Relaxed structures from a DFT study of interstitial Cu in GaAs (F-43m)

They can include metastable forms and reference structures, such as a clean host or a free molecule. Learned potentials proposed many of the starting structures, and made any amorphous part.

A periodic cell (As27CuGa27, charge +1), relaxed in r2SCAN:
55
Lattice="-8.502 0 8.502 0 8.502 8.502 -8.502 8.502 0" pbc="T T T"
Ga -5.677 5.658 0.024
Ga -0.029 2.743 2.75
Ga -2.851 5.65 2.83
Ga -5.68 8.473 2.84
As -4.26 4.237 4.243
As -9.924 9.896 4.245
As -7.093 7.062 4.25
Ga -2.844 2.822 5.65
Ga -5.677 5.648 5.661
Ga -11.246 5.697 5.702
Ga -0.043 5.667 5.655
Ga -8.502 8.484 5.651
Ga -2.854 8.479 5.657
Ga -5.711 11.234 5.702
As -7.092 4.236 7.076
As -9.907 7.122 7.127
As -4.268 7.07 7.072
As -12.755 9.916 7.072
As -7.141 9.9 7.118
As -9.94 12.742 7.069
Ga -5.675 2.82 8.482
Ga -8.506 5.641 8.487
Ga -2.855 5.651 8.478
Ga -11.364 8.518 8.523
Ga -5.672 8.488 8.482
Ga -2.766 11.244 8.52
Ga -8.543 11.352 8.518
As -9.924 4.245 9.911
As -12.758 7.076 9.925
As -7.145 7.125 9.888
As -15.57 9.87 9.882
As -9.962 9.947 9.937
As -4.264 9.895 9.91
As -7.09 12.734 9.921
As -12.778 12.75 9.898
As -9.893 15.536 9.878
Ga -5.722 5.699 11.225
Ga -2.766 8.495 11.25
Ga -8.544 8.525 11.337
Ga -5.669 11.324 11.331
Ga -8.501 14.144 11.338
Ga -11.382 11.357 11.357
As -9.943 7.081 12.734
As -7.093 9.915 12.737
As -15.676 12.721 12.713
As -12.735 15.643 12.719
As -12.777 9.9 12.756
As -9.921 12.743 12.76
Cu -13.602 13.573 13.585
Ga -5.678 8.516 14.159
Ga -8.499 11.322 14.16
As -9.897 9.87 15.557
As -15.567 15.546 15.552
As -12.727 12.715 15.664
Ga -16.983 16.956 16.967

A periodic cell (As27CuGa27, charge -1), relaxed in r2SCAN:
55
Lattice="-8.502 0 8.502 0 8.502 8.502 -8.502 8.502 0" pbc="T T T"
Ga -2.847 0.064 2.813
Ga -0.058 2.85 2.84
As -4.268 4.266 4.236
As -7.113 7.111 4.226
As -9.929 9.914 4.25
Ga -5.689 0.061 5.647
Ga -2.856 2.833 5.649
Ga -5.688 5.691 5.647
Ga -0.087 5.669 5.654
Ga -11.318 5.818 5.684
Ga -8.518 8.509 5.682
Ga -5.833 11.294 5.72
As -7.101 4.277 7.069
As -4.269 7.116 7.057
As -12.757 9.911 7.075
As -9.932 12.739 7.068
As -9.857 7.091 7.153
As -7.105 9.831 7.179
Ga -5.668 2.846 8.444
Ga -2.839 5.673 8.412
Ga -11.327 8.512 8.493
Ga -8.517 11.317 8.498
Ga -8.405 5.706 8.601
Ga -5.681 8.402 8.604
As -12.695 12.724 9.768
As -9.936 4.279 9.905
As -12.784 7.111 9.894
As -9.838 9.837 9.912
As -15.63 9.973 9.879
As -4.27 9.95 9.895
As -7.113 12.782 9.894
As -9.965 15.627 9.861
As -6.876 6.891 10.13
Ga -11.302 11.308 11.194
Ga -11.36 5.691 11.317
Ga -8.404 8.403 11.318
Ga -14.231 8.53 11.279
Ga -5.69 11.36 11.314
Ga -8.53 14.231 11.275
Ga -13.745 13.733 11.74
As -9.949 7.116 12.733
As -12.796 9.926 12.712
As -7.111 9.95 12.733
As -9.917 12.796 12.711
As -15.724 12.728 12.803
As -12.734 15.726 12.765
Cu -12.397 12.353 13.166
Ga -11.376 8.535 14.129
Ga -8.522 11.387 14.134
As -9.963 9.975 15.541
As -15.645 15.626 15.534
As -12.796 12.795 15.599
Ga -8.543 8.552 16.959
Ga -11.368 11.385 16.985
Ga -14.238 14.233 16.976

A periodic cell (As27CuGa27, charge -2, atomic moments summing to 0.6 μB), relaxed in r2SCAN:
55
Lattice="-8.502 0 8.502 0 8.502 8.502 -8.502 8.502 0" pbc="T T T"
Ga -2.848 0.051 2.813
Ga -0.058 2.854 2.836
As -4.272 4.273 4.23
As -7.116 7.126 4.222
As -9.937 9.919 4.245
Ga -5.69 0.051 5.65
Ga -2.856 2.842 5.648
Ga -5.691 5.7 5.645
Ga -0.081 5.678 5.662
Ga -11.32 5.784 5.684
Ga -8.519 8.514 5.68
Ga -5.821 11.291 5.72
As -7.106 4.278 7.061
As -9.865 7.091 7.141
As -4.27 7.116 7.059
As -12.761 9.918 7.069
As -9.934 12.745 7.069
As -7.109 9.835 7.177
Ga -5.669 2.853 8.447
Ga -2.832 5.68 8.425
Ga -11.325 8.516 8.488
Ga -8.51 11.324 8.503
Ga -8.41 5.709 8.595
Ga -5.684 8.404 8.605
As -12.69 12.723 9.772
As -9.944 4.279 9.898
As -12.786 7.126 9.887
As -9.836 9.839 9.907
As -15.632 9.977 9.877
As -4.267 9.951 9.894
As -7.112 12.792 9.89
As -9.954 15.629 9.871
As -6.879 6.89 10.128
Ga -11.296 11.3 11.203
Ga -11.363 5.7 11.311
Ga -8.403 8.405 11.319
Ga -14.227 8.528 11.282
Ga -5.692 11.359 11.31
Ga -8.508 14.213 11.285
Ga -13.731 13.704 11.766
As -9.951 7.118 12.733
As -12.805 9.918 12.704
As -7.11 9.953 12.735
As -9.919 12.807 12.697
As -15.729 12.724 12.812
As -12.734 15.716 12.769
Cu -12.368 12.317 13.176
Ga -11.381 8.535 14.129
Ga -8.532 11.389 14.124
As -9.969 9.978 15.536
As -15.642 15.631 15.545
As -12.81 12.805 15.595
Ga -8.546 8.552 16.961
Ga -11.379 11.385 16.974
Ga -14.23 14.219 16.991

A periodic cell (As27CuGa27, atomic moments summing to 0.5 μB), relaxed in r2SCAN:
55
Lattice="-8.502 0 8.502 0 8.502 8.502 -8.502 8.502 0" pbc="T T T"
Ga -2.843 0.037 2.819
Ga -0.036 2.84 2.829
As -4.265 4.269 4.241
As -7.106 7.101 4.231
As -9.929 9.921 4.254
Ga -5.685 0.035 5.663
Ga -2.853 2.84 5.654
Ga -5.686 5.687 5.652
Ga -0.048 5.668 5.662
Ga -11.282 5.784 5.726
Ga -8.508 8.509 5.663
Ga -5.785 11.269 5.733
As -7.097 4.266 7.07
As -4.264 7.105 7.064
As -12.752 9.918 7.082
As -9.928 12.742 7.077
As -9.846 7.107 7.157
As -7.111 9.842 7.169
Ga -5.676 2.839 8.47
Ga -2.841 5.67 8.454
Ga -11.339 8.507 8.499
Ga -8.505 11.334 8.5
Ga -8.439 5.663 8.568
Ga -5.655 8.437 8.569
As -9.939 4.268 9.909
As -12.774 7.103 9.902
As -9.832 9.839 9.897
As -4.265 9.945 9.906
As -15.619 9.952 9.89
As -12.715 12.723 9.858
As -7.103 12.778 9.906
As -9.955 15.614 9.882
As -6.968 6.977 10.037
Ga -11.271 11.264 11.219
Ga -11.356 5.687 11.322
Ga -14.215 8.52 11.294
Ga -5.684 11.359 11.322
Ga -8.529 14.212 11.293
Ga -8.435 8.434 11.354
Ga -14.023 14.013 11.479
As -9.942 7.103 12.744
As -12.782 9.938 12.724
As -7.097 9.944 12.743
As -9.931 12.779 12.729
As -15.647 12.726 12.788
As -12.731 15.65 12.776
Cu -12.474 12.463 13.033
Ga -11.36 8.528 14.149
Ga -8.524 11.358 14.153
As -9.946 9.949 15.564
As -12.781 12.784 15.578
As -15.626 15.613 15.555
Ga -8.53 8.528 16.978
Ga -11.357 11.36 16.983
Ga -14.217 14.213 16.983

A periodic cell (As27CuGa27, charge +1), relaxed in r2SCAN:
55
Lattice="-8.502 0 8.502 0 8.502 8.502 -8.502 8.502 0" pbc="T T T"
Ga -2.817 0.046 2.782
Ga -8.461 5.664 2.798
As -4.236 4.241 4.207
As -7.07 7.088 4.22
As -9.896 9.923 4.218
Ga -2.815 2.838 5.623
Ga -5.646 5.661 5.613
Ga -8.489 8.5 5.627
Ga -8.416 2.756 5.682
Ga -11.318 5.648 5.671
As -7.068 4.269 7.047
As -9.896 7.087 7.045
As -4.254 7.092 7.037
As -12.712 9.897 7.036
As -7.08 9.919 7.042
As -9.909 12.749 7.053
Ga -8.427 0.033 8.404
Ga -5.694 2.77 8.401
Ga -2.834 5.675 8.431
Ga -8.503 5.663 8.469
Ga -11.317 8.482 8.473
Ga -5.668 8.503 8.453
Ga -8.495 11.328 8.457
As -9.879 15.632 9.849
As -9.906 4.241 9.876
As -12.733 7.069 9.881
As -7.083 7.092 9.866
As -15.565 9.908 9.897
As -9.903 9.914 9.875
As -4.255 9.921 9.863
As -12.787 12.72 9.86
As -7.081 12.742 9.873
Cu -11.228 14.076 11.225
Ga -8.493 2.833 11.293
Ga -11.322 5.652 11.295
Ga -5.708 5.66 11.292
Ga -14.144 8.479 11.295
Ga -8.504 8.486 11.294
Ga -11.323 11.293 11.303
Ga -5.653 11.34 11.288
As -9.909 7.069 12.709
As -12.746 9.906 12.721
As -7.054 9.892 12.689
As -15.583 12.737 12.725
As -12.728 15.574 12.701
As -9.866 12.704 12.771
Ga -8.501 5.656 14.129
Ga -11.323 8.48 14.119
Ga -5.657 8.503 14.141
Ga -14.162 11.323 14.13
As -9.924 9.905 15.547
As -15.554 15.557 15.534
As -12.751 12.734 15.55
Ga -11.326 11.335 16.968
Ga -14.151 14.155 16.975

A periodic cell (As27CuGa27, charge +1), relaxed in r2SCAN:
55
Lattice="-8.502 0 8.502 0 8.502 8.502 -8.502 8.502 0" pbc="T T T"
Ga -8.497 5.699 2.818
As -4.276 4.267 4.222
As -7.081 7.119 4.225
As -9.931 9.919 4.222
Ga -2.861 2.836 5.602
Ga -5.677 5.696 5.636
Ga -8.5 8.528 5.639
Ga -11.344 5.674 5.67
Ga -8.548 14.137 5.687
As -7.103 4.286 7.048
As -12.81 9.892 6.983
As -9.904 7.097 7.053
As -4.274 7.104 7.067
As -7.083 9.922 7.071
As -9.974 12.719 7.113
Ga -5.739 2.857 8.466
Ga -14.165 5.674 8.49
Ga -8.525 5.667 8.489
Ga -2.86 5.719 8.501
Ga -11.326 8.463 8.473
Ga -5.678 8.512 8.496
Ga -8.461 11.344 8.501
Cu -11.671 10.983 8.816
As -9.934 4.254 9.902
As -12.757 7.099 9.903
As -7.097 7.075 9.901
As -15.598 9.926 9.901
As -4.266 9.927 9.906
As -12.791 12.821 9.944
As -7.081 12.778 9.918
As -9.928 15.606 9.916
As -9.837 9.897 9.955
Ga -8.523 2.835 11.31
Ga -11.352 5.669 11.31
Ga -14.164 8.53 11.312
Ga -2.858 8.512 11.318
Ga -5.68 11.339 11.316
Ga -5.755 5.691 11.401
Ga -8.475 8.418 11.403
Ga -11.318 11.363 11.393
As -12.754 9.931 12.746
As -7.103 9.932 12.745
As -12.759 15.579 12.745
As -9.95 7.055 12.771
As -15.63 12.727 12.773
As -9.899 12.791 12.756
Ga -5.765 8.422 14.117
Ga -11.347 8.514 14.166
Ga -14.167 11.342 14.168
Ga -8.519 11.342 14.167
As -9.93 9.927 15.576
As -12.756 12.759 15.579
As -15.631 15.557 15.595
Ga -8.521 8.514 16.993
Ga -11.347 11.339 16.991

A periodic cell (As27CuGa27, atomic moments summing to 0.5 μB), relaxed in r2SCAN:
55
Lattice="-8.502 0 8.502 0 8.502 8.502 -8.502 8.502 0" pbc="T T T"
Ga -0.023 2.823 2.831
Ga -2.825 5.639 2.82
Ga -8.437 5.707 2.813
As -4.242 4.24 4.239
As -6.993 7.158 4.158
As -9.921 9.906 4.238
Ga -5.652 5.706 5.609
Ga -8.435 8.498 5.593
Ga -11.329 11.321 5.65
Ga -2.819 8.481 5.678
Ga -5.668 11.321 5.693
Ga -8.501 14.147 5.676
As -7.068 4.285 7.024
As -9.818 7.036 6.987
As -4.235 7.065 7.081
As -12.737 9.893 7.054
As -7.077 9.897 7.089
As -9.918 12.728 7.085
Ga -11.259 8.352 8.412
Ga -5.742 2.852 8.463
Ga -8.473 5.649 8.494
Ga -5.649 8.482 8.497
Ga -8.495 11.312 8.492
Ga -5.656 14.135 8.488
Ga -11.326 14.154 8.501
Ga -8.507 16.987 8.498
Cu -12.361 10.248 9.558
As -9.904 4.248 9.897
As -12.714 7.048 9.877
As -7.071 7.069 9.916
As -15.623 9.936 9.896
As -9.898 9.887 9.909
As -4.236 9.908 9.907
As -7.076 12.734 9.905
As -12.743 12.765 9.926
As -9.912 15.571 9.908
Ga -14.039 8.608 11.215
Ga -8.499 8.46 11.348
Ga -5.654 11.324 11.321
Ga -11.329 16.986 11.322
Ga -11.275 11.374 11.439
Ga -14.188 14.15 11.358
As -7.072 9.902 12.739
As -12.748 15.571 12.741
As -9.92 7.054 12.758
As -12.718 9.937 12.793
As -15.594 12.721 12.764
As -9.836 12.801 12.758
Ga -11.328 14.157 14.146
Ga -8.477 11.313 14.157
Ga -14.179 16.968 14.165
As -9.898 9.916 15.572
As -12.728 12.744 15.572
As -15.586 15.564 15.593
Ga -11.32 11.323 16.991

A periodic cell (As27CuGa27, atomic moments summing to 0.5 μB), relaxed in r2SCAN:
55
Lattice="-8.502 0 8.502 0 8.502 8.502 -8.502 8.502 0" pbc="T T T"
Ga -5.684 5.654 0.041
Ga -2.817 2.766 0.087
Ga -5.62 2.776 2.871
Ga -2.838 5.67 2.85
Ga -11.21 8.369 2.964
As -4.252 4.253 4.268
As -7.081 7.094 4.256
As -9.889 9.966 4.291
Cu -9.812 6.835 4.53
Ga -8.513 2.837 5.682
Ga -2.838 2.848 5.687
Ga -5.673 5.673 5.677
Ga -2.841 8.504 5.681
Ga -8.451 8.572 5.727
Ga -5.679 11.317 5.691
Ga -8.508 14.158 5.685
As -7.097 4.261 7.09
As -9.938 7.083 7.11
As -4.254 7.085 7.098
As -12.774 9.926 7.084
As -9.914 12.737 7.106
As -7.038 9.915 7.164
Ga -5.684 2.839 8.503
Ga -8.506 5.668 8.517
Ga -11.364 8.524 8.512
Ga -8.5 11.33 8.525
Ga -11.338 14.158 8.495
Ga -5.618 8.485 8.574
As -9.92 4.253 9.939
As -12.757 7.085 9.933
As -7.09 7.084 9.94
As -15.603 9.923 9.915
As -9.926 9.919 9.933
As -7.036 12.687 9.942
As -12.772 12.762 9.918
As -9.887 15.554 9.876
As -4.165 9.82 10.04
Ga -14.175 8.52 11.327
Ga -11.364 11.34 11.328
Ga -16.994 11.353 11.348
Ga -8.463 14.123 11.285
Ga -8.51 8.502 11.354
Ga -14.19 14.156 11.357
As -9.921 7.082 12.774
As -12.761 9.921 12.766
As -7.094 9.916 12.775
As -15.584 12.74 12.782
As -9.943 12.75 12.769
As -12.799 15.546 12.809
Ga -14.2 16.988 14.194
Ga -11.47 14.069 14.285
As -9.924 9.919 15.601
As -15.587 15.564 15.605
As -12.799 12.659 15.704
Ga -8.496 8.49 16.985

A periodic cell (As64CuGa64, charge +1), relaxed in r2SCAN:
129
Lattice="-11.336 0 11.336 0 11.336 11.336 -11.336 11.336 0" pbc="T T T"
Ga -2.817 2.815 0.002
Ga -5.591 5.593 0.032
Ga -8.509 8.513 0.037
Ga -5.654 2.827 2.83
Ga -0.001 2.814 2.816
Ga -8.496 5.668 2.839
Ga -2.829 5.653 2.83
Ga -11.336 8.504 2.841
Ga -5.668 8.498 2.84
Ga -8.505 11.338 2.842
As -12.747 12.744 4.246
As -4.249 4.248 4.25
As -7.082 7.083 4.252
As -9.916 9.917 4.253
Ga -5.593 0.027 5.592
Ga -0.031 5.594 5.591
Ga -8.497 2.839 5.667
Ga -2.829 2.826 5.655
Ga -11.331 5.668 5.668
Ga -5.666 5.665 5.665
Ga -14.151 8.5 5.671
Ga -8.5 8.499 5.67
Ga -2.84 8.498 5.667
Ga -11.332 11.331 5.666
Ga -5.67 11.333 5.669
Ga -8.503 14.151 5.67
As -7.082 4.251 7.082
As -9.917 7.084 7.084
As -4.252 7.084 7.081
As -12.748 9.92 7.088
As -7.085 9.918 7.084
As -9.921 12.748 7.088
As -15.58 12.753 7.084
As -12.754 15.58 7.082
Ga -8.511 0.035 8.51
Ga -11.338 2.839 8.505
Ga -5.667 2.838 8.496
Ga -14.15 5.667 8.503
Ga -8.5 5.669 8.499
Ga -2.838 5.668 8.495
Ga -16.899 8.534 8.535
Ga -11.331 8.5 8.501
Ga -5.67 8.5 8.499
Ga -0.036 8.515 8.507
Ga -14.155 11.343 8.497
Ga -8.502 11.331 8.501
Ga -2.842 11.34 8.505
Ga -11.342 14.158 8.495
Ga -5.67 14.151 8.503
Ga -8.533 16.904 8.534
As -9.915 4.252 9.915
As -12.748 7.087 9.921
As -7.084 7.084 9.916
As -9.918 9.917 9.917
As -4.254 9.917 9.915
As -7.089 12.748 9.92
As -18.418 12.767 9.921
As -12.754 12.757 9.924
As -15.585 15.587 9.913
As -12.766 18.421 9.919
As -15.563 9.959 9.959
As -9.957 15.568 9.956
Ga -8.505 2.839 11.336
Ga -11.332 5.664 11.331
Ga -5.668 5.668 11.33
Ga -14.156 8.496 11.343
Ga -8.502 8.5 11.33
Ga -2.841 8.505 11.334
Ga -11.332 11.335 11.331
Ga -5.667 11.331 11.331
Ga -14.173 14.177 11.338
Ga -8.496 14.159 11.341
Ga -17.019 11.36 11.358
Ga -11.358 17.023 11.357
As -12.746 4.247 12.747
As -9.921 7.087 12.747
As -7.089 9.921 12.746
As -21.25 12.743 12.744
As -4.247 12.744 12.747
As -18.419 15.587 12.747
As -15.588 18.421 12.748
As -12.743 21.246 12.743
As -15.579 7.086 12.756
As -18.417 9.926 12.768
As -12.754 9.928 12.753
As -15.588 12.767 12.763
As -9.925 12.758 12.752
As -12.765 15.594 12.764
As -7.083 15.579 12.756
As -9.921 18.419 12.766
Ga -8.503 5.667 14.149
Ga -5.671 8.501 14.149
Ga -11.345 8.497 14.154
Ga -14.175 11.34 14.173
Ga -8.498 11.345 14.154
Ga -17.01 14.181 14.179
Ga -11.34 14.177 14.172
Ga -14.181 17.013 14.179
Ga -14.152 22.668 14.151
As -12.755 7.086 15.579
As -15.587 9.919 15.586
As -9.96 9.96 15.56
As -18.419 12.752 15.588
As -12.765 12.767 15.587
As -7.084 12.754 15.58
As -21.234 15.56 15.56
As -15.601 15.602 15.599
As -9.915 15.587 15.585
As -18.424 18.421 15.57
As -12.749 18.42 15.588
As -15.56 21.23 15.56
Ga -8.537 8.535 16.896
Ga -11.359 11.36 17.017
Ga -14.181 14.181 17.008
Ga -17.017 17.017 17.016
As -12.769 9.927 18.416
As -15.588 12.752 18.418
As -9.923 12.768 18.417
As -18.422 15.573 18.423
As -12.749 15.587 18.418
As -21.338 18.401 18.391
As -15.572 18.42 18.424
As -18.398 21.332 18.396
Cu -19.267 19.26 19.265
As -15.56 15.559 21.235
As -21.244 21.245 21.245
As -12.744 12.744 21.25
As -18.391 18.398 21.339
Ga -22.666 22.665 22.666

A periodic cell (As64CuGa64, charge +1), relaxed in r2SCAN:
129
Lattice="-11.336 0 11.336 0 11.336 11.336 -11.336 11.336 0" pbc="T T T"
Ga -5.661 2.843 2.83
Ga -8.495 5.677 2.83
As -4.244 4.267 4.24
As -7.071 7.096 4.24
As -9.908 9.919 4.233
As -12.756 12.769 4.231
Ga -11.337 11.34 5.614
Ga -8.497 2.84 5.667
Ga -2.824 2.854 5.651
Ga -5.662 5.677 5.663
Ga -8.483 8.517 5.652
Ga -8.506 14.165 5.673
As -12.789 9.89 6.997
As -7.079 4.261 7.079
As -9.89 7.082 7.06
As -4.248 7.088 7.088
As -7.066 9.919 7.077
As -9.939 12.733 7.106
As -15.598 12.784 7.056
As -12.753 15.606 7.073
Ga -8.5 0.005 8.498
Ga -11.329 2.836 8.498
Ga -5.676 2.841 8.501
Ga -14.16 5.661 8.499
Ga -8.497 5.663 8.502
Ga -2.829 5.677 8.504
Ga -11.315 8.441 8.483
Ga -5.657 8.507 8.505
Ga -8.446 11.342 8.505
Ga -14.236 11.358 8.477
Ga -11.333 14.221 8.502
Cu -11.664 10.981 8.83
As -9.913 4.253 9.915
As -12.748 7.087 9.917
As -7.072 7.075 9.913
As -15.584 9.922 9.914
As -4.242 9.924 9.918
As -18.418 12.757 9.915
As -12.777 12.827 9.947
As -7.063 12.77 9.925
As -15.592 15.595 9.912
As -9.905 15.606 9.922
As -12.749 18.428 9.917
As -9.83 9.893 9.958
Ga -11.33 0.005 11.33
Ga -14.165 2.834 11.332
Ga -8.498 2.836 11.333
Ga -16.992 5.681 11.328
Ga -11.331 5.662 11.329
Ga -19.839 8.505 11.333
Ga -14.157 8.515 11.328
Ga -2.832 8.503 11.335
Ga -17.009 11.338 11.328
Ga -5.656 11.337 11.333
Ga -8.483 14.191 11.329
Ga -17.002 17 11.348
Ga -11.336 17.013 11.333
Ga -8.443 8.424 11.415
Ga -11.308 11.359 11.405
Ga -14.242 14.217 11.409
As -12.75 4.255 12.746
As -15.574 7.1 12.743
As -18.419 9.923 12.745
As -21.25 12.758 12.748
As -7.072 15.603 12.75
As -12.749 21.259 12.746
As -9.929 7.065 12.773
As -12.744 9.924 12.755
As -7.072 9.929 12.764
As -15.603 12.736 12.772
As -9.887 12.784 12.767
As -4.248 12.757 12.752
As -18.42 15.583 12.756
As -12.743 15.594 12.761
As -15.584 18.421 12.752
As -9.92 18.424 12.752
Ga -11.328 2.843 14.158
Ga -14.159 5.681 14.16
Ga -16.991 8.516 14.16
Ga -11.329 8.508 14.179
Ga -19.83 11.343 14.159
Ga -14.159 11.34 14.179
Ga -8.494 11.338 14.181
Ga -2.829 11.337 14.159
Ga -17.014 14.169 14.182
Ga -11.331 14.178 14.181
Ga -19.831 16.991 14.182
Ga -14.18 16.999 14.17
Ga -17.003 19.825 14.171
Ga -11.338 19.842 14.161
As -12.749 7.094 15.587
As -15.577 9.924 15.588
As -9.913 9.924 15.589
As -18.427 12.752 15.595
As -12.745 12.758 15.588
As -7.079 12.764 15.584
As -21.253 15.581 15.593
As -15.588 15.583 15.59
As -9.909 15.596 15.585
As -18.421 18.418 15.59
As -12.744 18.41 15.577
As -15.595 21.265 15.576
Ga -14.248 19.758 16.945
Ga -11.327 5.678 16.997
Ga -14.165 8.506 17.007
Ga -8.498 8.504 17.004
Ga -16.992 11.344 16.999
Ga -11.329 11.341 17.005
Ga -5.676 11.338 16.999
Ga -14.164 14.173 17.003
Ga -17.014 16.991 17.001
Ga -11.332 16.998 17.002
As -12.747 9.925 18.419
As -15.58 12.759 18.419
As -9.912 12.759 18.417
As -18.426 15.58 18.421
As -12.745 15.589 18.419
As -21.25 18.426 18.419
As -15.604 18.401 18.435
As -18.418 21.26 18.418
Ga -11.33 8.508 19.835
Ga -14.162 11.341 19.835
Ga -16.99 14.18 19.832
Ga -19.829 17.014 19.831
Ga -17.01 19.843 19.834
As -12.747 12.759 21.251
As -15.577 15.592 21.254
As -18.418 18.429 21.254
As -21.25 21.26 21.251

A periodic cell (As27CuGa27, charge +1), relaxed in r2SCAN:
55
Lattice="-8.502 0 8.502 0 8.502 8.502 -8.502 8.502 0" pbc="T T T"
Ga -5.667 5.654 0.018
Ga -8.488 8.468 0.019
Ga -8.485 5.655 2.846
Ga -2.854 5.665 2.841
Ga -11.316 8.466 2.85
Ga -5.657 8.487 2.848
Ga -8.499 11.277 2.833
Ga -5.663 2.84 2.853
As -4.245 4.249 4.268
As -7.068 7.075 4.259
As -9.911 9.889 4.264
Ga -8.476 2.843 5.673
Ga -11.31 5.658 5.67
Ga -5.648 5.678 5.679
Ga -8.48 8.485 5.671
Ga -11.349 11.3 5.652
Ga -8.525 14.122 5.749
Ga -5.575 11.296 5.755
As -7.056 4.253 7.087
As -9.906 7.083 7.085
As -4.221 7.088 7.098
As -12.766 9.887 7.064
As -7.077 9.909 7.101
As -9.947 12.706 7.094
Ga -11.291 2.858 8.543
Ga -8.481 5.671 8.483
Ga -11.35 8.478 8.483
Ga -5.562 8.588 8.492
Ga -14.174 11.3 8.483
Ga -8.489 11.335 8.509
Ga -11.322 14.159 8.511
As -7.036 7.12 9.85
As -12.753 7.081 9.921
As -15.568 9.891 9.92
As -9.955 9.928 9.88
As -12.738 12.706 9.889
As -7.077 12.74 9.931
As -9.906 15.562 9.932
As -9.866 4.283 9.964
As -4.194 9.947 9.972
Ga -8.515 8.592 11.3
Ga -11.323 11.337 11.348
Ga -14.085 14.125 11.318
Cu -7.99 6.173 11.835
As -9.973 7.109 12.782
As -12.729 9.909 12.756
As -7.073 9.917 12.762
As -15.558 12.643 12.792
As -9.903 12.743 12.759
As -12.741 15.563 12.763
Ga -14.185 16.965 14.158
Ga -11.325 8.581 14.256
As -9.863 9.949 15.637
As -12.708 12.769 15.627
As -15.583 15.561 15.597

A periodic cell (As27CuGa27, charge +1), relaxed in HSE06:
55
Lattice="-8.502 0 8.502 0 8.502 8.502 -8.502 8.502 0" pbc="T T T"
Ga -5.677 5.658 0.024
Ga -0.029 2.743 2.75
Ga -2.851 5.65 2.83
Ga -5.68 8.473 2.84
As -4.26 4.237 4.243
As -9.924 9.896 4.245
As -7.093 7.062 4.25
Ga -2.844 2.822 5.65
Ga -5.677 5.648 5.661
Ga -11.246 5.697 5.702
Ga -0.043 5.667 5.655
Ga -8.502 8.484 5.651
Ga -2.854 8.479 5.657
Ga -5.711 11.234 5.702
As -7.092 4.236 7.076
As -9.907 7.122 7.127
As -4.268 7.07 7.072
As -12.755 9.916 7.072
As -7.141 9.9 7.118
As -9.94 12.742 7.069
Ga -5.675 2.82 8.482
Ga -8.506 5.641 8.487
Ga -2.855 5.651 8.478
Ga -11.364 8.518 8.523
Ga -5.672 8.488 8.482
Ga -2.766 11.244 8.52
Ga -8.543 11.352 8.518
As -9.924 4.245 9.911
As -12.758 7.076 9.925
As -7.145 7.125 9.888
As -15.57 9.87 9.882
As -9.962 9.947 9.937
As -4.264 9.895 9.91
As -7.09 12.734 9.921
As -12.778 12.75 9.898
As -9.893 15.536 9.878
Ga -5.722 5.699 11.225
Ga -2.766 8.495 11.25
Ga -8.544 8.525 11.337
Ga -5.669 11.324 11.331
Ga -8.501 14.144 11.338
Ga -11.382 11.357 11.357
As -9.943 7.081 12.734
As -7.093 9.915 12.737
As -15.676 12.721 12.713
As -12.735 15.643 12.719
As -12.777 9.9 12.756
As -9.921 12.743 12.76
Cu -13.602 13.573 13.585
Ga -5.678 8.516 14.159
Ga -8.499 11.322 14.16
As -9.897 9.87 15.557
As -15.567 15.546 15.552
As -12.727 12.715 15.664
Ga -16.983 16.956 16.967

A periodic cell (As27CuGa27, net moment 1 μB), relaxed in HSE06:
55
Lattice="-8.502 0 8.502 0 8.502 8.502 -8.502 8.502 0" pbc="T T T"
Ga -2.842 0.036 2.823
Ga -0.033 2.84 2.832
As -4.262 4.262 4.243
As -7.102 7.101 4.235
As -9.927 9.922 4.252
Ga -5.68 0.034 5.664
Ga -2.848 2.838 5.657
Ga -5.682 5.683 5.653
Ga -0.046 5.667 5.665
Ga -11.283 5.786 5.726
Ga -8.511 8.51 5.662
Ga -5.79 11.272 5.731
As -7.092 4.263 7.073
As -4.264 7.099 7.069
As -12.753 9.92 7.081
As -9.928 12.745 7.077
As -9.855 7.11 7.15
As -7.115 9.848 7.161
Ga -5.672 2.838 8.473
Ga -2.838 5.669 8.457
Ga -11.343 8.508 8.497
Ga -8.508 11.337 8.497
Ga -8.448 5.663 8.558
Ga -5.658 8.447 8.562
As -9.935 4.265 9.914
As -12.771 7.1 9.906
As -9.841 9.845 9.892
As -15.619 9.949 9.891
As -4.261 9.942 9.909
As -12.717 12.729 9.856
As -7.101 12.772 9.907
As -9.953 15.614 9.886
As -6.984 6.987 10.021
Ga -11.275 11.268 11.213
Ga -11.353 5.683 11.327
Ga -14.214 8.52 11.295
Ga -5.683 11.354 11.325
Ga -8.525 14.212 11.293
Ga -8.443 8.444 11.35
Ga -14.032 14.025 11.471
As -9.936 7.099 12.745
As -12.779 9.928 12.728
As -7.096 9.94 12.748
As -9.924 12.776 12.729
As -15.65 12.73 12.787
As -12.73 15.651 12.777
Cu -12.483 12.471 13.024
Ga -11.356 8.52 14.152
Ga -8.519 11.357 14.157
As -9.945 9.947 15.563
As -12.78 12.779 15.587
As -15.623 15.614 15.555
Ga -8.53 8.526 16.978
Ga -11.352 11.358 16.989
Ga -14.217 14.213 16.986
